Relaxed structures: LiGaS2

The outermost plane of S on both faces of a (11-20) film of LiGaS2 was replaced by O, Se or Te. The film has 16 atoms in its cell. They relaxed, at the in-plane lattice that an earlier step gave it.

A (11-20) film of LiGaS2, about 8 Å thick (on the ordered crystal's own axes), relaxed in PBEsol (VASP):
16
Lattice="6.4288 0 0 0 6.5657 0 0 0 18.6864" pbc="T T F"
S 5.459 3.442 6.073
S 2.399 1.076 6.636
Li 6.398 1.388 6.761
Ga 3.598 2.937 6.933
Li 6.207 4.363 8.168
Ga 3.365 6.514 8.349
S 2.414 4.319 8.38
S 5.541 0.035 8.468
S 5.541 3.318 10.219
S 2.414 1.036 10.306
Ga 3.365 3.231 10.337
Li 6.207 1.08 10.518
Ga 3.598 6.219 11.753
Li 6.398 4.671 11.925
S 2.399 4.359 12.051
S 5.459 0.159 12.613

A (11-20) film of LiGaS2, about 8 Å thick (on the ordered crystal's own axes), with O for the outermost S, relaxed in PBEsol (VASP):
16
Lattice="6.4288 0 0 0 6.5657 0 0 0 19.6215" pbc="T T F"
S 2.421 1.162 7.091
O 5.37 3.183 7.265
Li 6.385 1.668 7.388
Ga 3.693 2.918 7.574
Li 6.103 4.26 8.591
Ga 3.4 6.538 8.774
S 5.575 6.552 8.84
S 2.434 4.359 8.863
S 2.434 1.076 10.758
Ga 3.4 3.255 10.848
S 5.575 3.269 10.781
Li 6.103 0.977 11.03
Ga 3.693 6.201 12.047
Li 6.385 4.951 12.234
O 5.37 6.465 12.357
S 2.421 4.445 12.531

A (11-20) film of LiGaS2, about 8 Å thick (on the ordered crystal's own axes), with Se for the outermost S, relaxed in PBEsol (VASP):
16
Lattice="6.4288 0 0 0 6.5657 0 0 0 19.6215" pbc="T T F"
Se 5.489 3.504 6.362
S 2.393 1.057 7.101
Li 6.396 1.329 7.195
Ga 3.568 2.944 7.362
Li 6.225 4.376 8.647
S 2.41 4.313 8.85
Ga 3.361 6.51 8.821
S 5.537 0.041 8.945
S 5.537 3.324 10.676
S 2.41 1.03 10.772
Ga 3.361 3.227 10.8
Li 6.225 1.093 10.974
Ga 3.568 6.227 12.26
Li 6.396 4.612 12.426
S 2.393 4.34 12.521
Se 5.489 0.221 13.259

A (11-20) film of LiGaS2, about 8 Å thick (on the ordered crystal's own axes), with Te for the outermost S, relaxed in PBEsol (VASP):
16
Lattice="6.4288 0 0 0 6.5657 0 0 0 19.6215" pbc="T T F"
Te 5.525 3.597 6.076
S 2.389 1.033 7.098
Li 6.392 1.219 7.128
Ga 3.513 2.965 7.298
Li 6.254 4.393 8.664
Ga 3.361 6.509 8.828
S 2.409 4.31 8.854
S 5.537 0.049 8.956
S 5.537 3.332 10.665
S 2.409 1.027 10.767
Ga 3.361 3.226 10.794
Li 6.254 1.11 10.958
Ga 3.513 6.248 12.323
S 2.389 4.316 12.524
Li 6.392 4.502 12.493
Te 5.525 0.314 13.546
